Hexagonal WMo2TiSe8 from first principles

This crystal was modelled from WMo2ReSe8 (P-6m2; itself made from MoSe2 by substitution) by replacing Re by Ti.

Method
We optimised the atoms and lattice with plane-wave PBE+D3(BJ) in GPAW, keeping the symmetry.

Computing times, on virtual CPUs of a shared server
Method | k-points | One run
PBE+D3(BJ) (GPAW) | 11×11×1 | 2.1 min on 6 CPUs
One run is the wall time to compute the 12-atom cell from scratch, at fixed geometry with those k-points, plus any analysis of its bands, orbitals and charges, which differs between methods.

The density of states is a broadened average over interpolated bands, and can be 20% or more from the value at the Fermi level itself.

Structure
data_WMo2TiSe8
_symmetry_space_group_name_H-M 'P-6m2'
_symmetry_Int_Tables_number 187
_cell_length_a 3.314
_cell_length_b 3.314
_cell_length_c 25.231
_cell_angle_alpha 90
_cell_angle_beta 90
_cell_angle_gamma 120
loop_
_atom_site_label
_atom_site_fract_x
_atom_site_fract_y
_atom_site_fract_z
Se1 0.3333 0.6667 0.0655
Se2 0.6667 0.3333 0.1833
Se3 0.6667 0.3333 0.3149
Se4 0.3333 0.6667 0.4338
Mo1 0.3333 0.6667 0.2491
W1 0.6667 0.3333 0.5
Ti1 0.6667 0.3333 0

Properties
Property | PBE+D3(BJ)
Formation energy (eV/atom) | −0.720
Volume per atom (Å³) | 20.00
Density of states within 0.4 eV of E_F (states/eV per atom) | 0.19

It has no band gap in PBE+D3(BJ), and the states at the Fermi level are mainly Ti d and Se p. The tight-binding model GFN1-xTB disagrees on the density of states within 0.4 eV of E_F, giving 0.40 states/eV per atom.